Relaxed structures: La2WO6

The amount of Cl in La2WO6 was varied, by putting it in place of one O atom (site 2 of 3) in cells of 36 and 18 atoms. In each cell the atoms and the lattice relaxed.

La2WO6 (P21/c), relaxed in HISS:
{"group": "P2_1/c", "cell": {"a": 5.623, "b": 6.132, "c": 9.391, "beta": 121.17}, "sites": [["La", "4e", 0.294, 0.5767, 0.2579], ["O", "4e", 0.0644, 0.5782, 0.7117], ["O", "4e", 0.2283, 0.2467, 0.5924], ["O", "4e", 0.3239, 0.6582, 0.5465], ["W", "2a", 0, 0, 0]]}

Cl substituting for O (site 2 of 3) in La2WO6 (P21/c), 4.17% Cl, spin-polarized, relaxed in HSE06:
36
Lattice="5.7067 6.2896 0.0247 -5.5918 6.1815 0.0428 -4.8879 -0.0017 8.0863" pbc="T T T"
W -0.031 0.052 0.033
W 0.06 6.218 0.05
O -3.939 5.2 0.503
O 1.694 5.314 0.47
O 0.843 1.719 0.706
O 0.835 7.85 0.776
O -0.633 5.773 1.752
O -0.608 12.058 1.799
La -2.813 6.864 1.884
La 2.838 6.834 1.982
La 0.371 9.897 1.969
La 0.449 3.619 2.089
O -1.864 2.822 2.266
O -1.647 8.878 2.378
O -3.334 4.961 3.378
O -3.172 10.867 3.357
O -4.012 2.295 3.64
O -3.908 8.326 3.643
W -2.534 3.461 3.887
W -2.348 9.324 4.103
O -0.802 4.035 4.366
Cl -6.89 7.206 4.503
O -0.781 10.283 4.59
O -1.482 7.761 4.856
O -2.947 3.515 5.718
O -3.096 9.715 5.837
La -5.164 2.547 6.011
La -5.217 8.896 6.188
La -1.94 5.831 6.264
O 1.482 6.66 6.408
La -7.706 5.364 6.471
O -4.122 6.726 6.458
O -5.571 4.588 7.422
O -5.639 10.78 7.484
O -6.462 7.135 7.725
O -0.88 7.312 7.752

Cl substituting for O (site 2 of 3) in La2WO6 (P21/c), 4.17% Cl, spin-polarized, relaxed in PBEsol:
36
Lattice="5.671 6.3306 0.0385 -5.5141 6.1831 0.0424 -4.8291 -0.0087 7.8648" pbc="T T T"
W -0.033 0.055 0.045
O 1.758 5.35 0.441
O -3.887 5.246 0.524
O 0.819 1.699 0.645
O 0.826 7.944 0.683
O -6.255 5.807 1.796
O -0.554 5.855 1.797
La -2.719 6.879 1.897
La 0.363 9.956 1.948
La 0.463 3.679 2.003
La 2.78 6.897 1.958
O -1.823 2.844 2.139
O -1.688 8.968 2.221
O -3.131 10.949 3.345
O -3.282 4.981 3.355
O -3.975 2.28 3.543
O -3.908 8.386 3.583
W -2.472 3.445 3.795
W -2.31 9.356 4.011
O -0.737 4.059 4.273
Cl -6.761 7.244 4.357
O -0.686 10.295 4.433
O -1.446 7.738 4.644
O -2.857 3.46 5.649
O -2.963 9.692 5.795
La -5.079 2.525 5.866
La -1.889 5.8 6.044
La -5.103 8.883 6.064
O -4.064 6.677 6.183
O 1.489 6.656 6.175
La -7.586 5.372 6.255
O -5.491 4.541 7.274
O -5.49 10.829 7.343
O -6.423 7.119 7.512
O -0.832 7.319 7.529
W -4.745 6.23 7.897

Cl substituting for O (site 2 of 3) in La2WO6 (P21/c), 4.17% Cl, spin-polarized, relaxed in r2SCAN:
36
Lattice="5.7146 6.3828 0.0381 -5.5542 6.2321 0.0505 -4.8712 -0.0052 7.9365" pbc="T T T"
W -0.031 0.052 0.045
O -3.892 5.291 0.521
O 1.737 5.4 0.466
O 0.828 1.742 0.639
O 0.828 7.972 0.707
O -6.285 5.862 1.808
O -0.567 5.888 1.791
La -2.758 6.937 1.91
La 0.362 10.042 1.938
La 0.461 3.69 2.029
La 2.82 6.952 1.976
O -1.862 2.891 2.181
O -1.703 9.045 2.26
O -3.319 5.023 3.393
O -3.131 11.028 3.406
O -3.994 2.316 3.582
O -3.917 8.468 3.634
W -2.513 3.493 3.83
W -2.308 9.43 4.049
O -0.774 4.092 4.298
Cl -6.799 7.293 4.405
O -0.693 10.359 4.478
O -1.458 7.804 4.677
O -2.888 3.498 5.68
O -2.963 9.757 5.839
La -5.119 2.537 5.947
La -1.891 5.868 6.115
La -5.132 8.978 6.104
O 1.47 6.694 6.235
La -7.67 5.416 6.311
O -4.096 6.746 6.277
O -5.53 4.615 7.34
O -5.54 10.885 7.42
O -6.444 7.177 7.579
O -0.866 7.377 7.612
W -4.792 6.283 7.975

Cl substituting for O (site 2 of 3) in La2WO6 (P21/c), 4.17% Cl, spin-polarized, relaxed in HISS:
36
Lattice="5.704 6.2991 0.0372 -5.5866 6.1887 0.0268 -4.8641 -0.0047 8.0164" pbc="T T T"
W -0.029 0.048 0.033
W 0.06 6.231 0.046
O -3.938 5.21 0.494
O 1.687 5.332 0.468
O 0.84 1.716 0.702
O 0.826 7.856 0.761
O -0.629 5.786 1.74
O -0.601 12.071 1.783
La -2.811 6.864 1.878
La 2.839 6.843 1.979
La 0.37 9.906 1.968
La 0.458 3.63 2.062
O -1.854 2.829 2.244
O -1.667 8.897 2.34
O -3.153 10.884 3.342
O -3.318 4.953 3.357
O -3.991 2.3 3.607
O -3.908 8.361 3.631
W -2.519 3.459 3.855
W -2.337 9.336 4.065
O -0.8 4.041 4.333
Cl -6.865 7.226 4.443
O -0.761 10.28 4.524
O -1.48 7.769 4.789
O -2.93 3.51 5.673
O -3.05 9.718 5.801
La -5.151 2.55 5.967
La -5.182 8.903 6.123
La -1.915 5.829 6.199
La -7.677 5.376 6.393
O -4.104 6.721 6.391
O 1.503 6.673 6.363
O -5.542 4.595 7.361
O -5.606 10.797 7.413
O -6.431 7.133 7.652
O -0.853 7.312 7.685

Cl substituting for O (site 2 of 3) in La2WO6 (P21/c), 8.33% Cl, spin-polarized, relaxed in HSE06:
18
Lattice="5.74 0.0866 0.0806 0.0929 6.2723 -0.0963 0.9026 -0.1152 8.1862" pbc="T T T"
W 5.744 0.123 0.123
O 1.709 5.333 0.443
O 0.782 1.583 0.849
O 5.035 5.836 1.664
La 2.847 0.724 1.99
La 0.308 3.653 2.071
O 3.918 2.841 2.254
O 2.343 5.001 3.323
O 1.728 2.304 3.641
W 3.198 3.569 3.904
O 5.01 3.965 4.492
Cl 4.499 0.937 4.556
O 2.788 3.446 5.813
La 0.698 2.515 5.934
La 3.906 5.376 6.52
O 1.694 0.374 6.582
O 6.013 4.607 7.423
O 5.031 0.882 7.867

Cl substituting for O (site 2 of 3) in La2WO6 (P21/c), 8.33% Cl, spin-polarized, relaxed in PBEsol:
18
Lattice="5.7008 0.0847 0.0969 0.0899 6.2485 -0.0675 0.9212 -0.0801 8.0393" pbc="T T T"
W 0.008 0.031 0.038
O 1.719 5.311 0.483
O 0.79 1.613 0.801
O 4.999 5.846 1.726
La 2.822 0.739 1.963
La 0.331 3.663 2.031
O 3.889 2.862 2.195
O 2.322 4.993 3.312
O 1.71 2.299 3.598
W 3.195 3.546 3.874
O 5.001 3.99 4.448
Cl 4.464 1.003 4.465
O 2.796 3.41 5.778
La 6.388 2.596 5.976
O 1.708 0.365 6.404
La 3.908 5.375 6.415
O 5.996 4.588 7.368
O 5.004 0.921 7.711

Cl substituting for O (site 2 of 3) in La2WO6 (P21/c), 8.33% Cl, spin-polarized, relaxed in r2SCAN:
18
Lattice="5.7364 0.0878 0.0885 0.0931 6.3078 -0.0698 0.9138 -0.0825 8.1119" pbc="T T T"
W 0.007 0.033 0.039
O 1.722 5.376 0.481
O 0.784 1.616 0.796
O 5.04 5.903 1.713
La 2.843 0.751 1.984
La 0.317 3.69 2.041
O 3.9 2.901 2.221
O 2.332 5.047 3.342
O 1.726 2.334 3.629
W 3.199 3.601 3.899
Cl 4.52 0.98 4.5
O 5.018 4.012 4.473
O 2.808 3.448 5.814
La 6.429 2.626 6.019
O 1.695 0.361 6.477
La 3.919 5.421 6.469
O 6.027 4.643 7.431
O 5.034 0.919 7.783

Cl substituting for O (site 2 of 3) in La2WO6 (P21/c), 8.33% Cl, spin-polarized, relaxed in HISS:
18
Lattice="5.735 0.0786 0.086 0.084 6.2634 -0.083 0.9098 -0.0994 8.159" pbc="T T T"
W 5.74 0.114 0.13
O 1.692 5.327 0.458
O 0.781 1.577 0.838
O 5.026 5.831 1.674
La 2.843 0.723 1.994
La 0.314 3.649 2.063
O 3.917 2.841 2.256
O 2.347 4.991 3.322
O 1.725 2.308 3.634
W 3.195 3.561 3.9
Cl 4.49 0.947 4.543
O 4.999 3.965 4.493
O 2.78 3.451 5.802
La 6.423 2.598 6.018
La 3.899 5.376 6.512
O 1.702 0.379 6.564
O 6.009 4.612 7.428
O 5.048 0.891 7.835
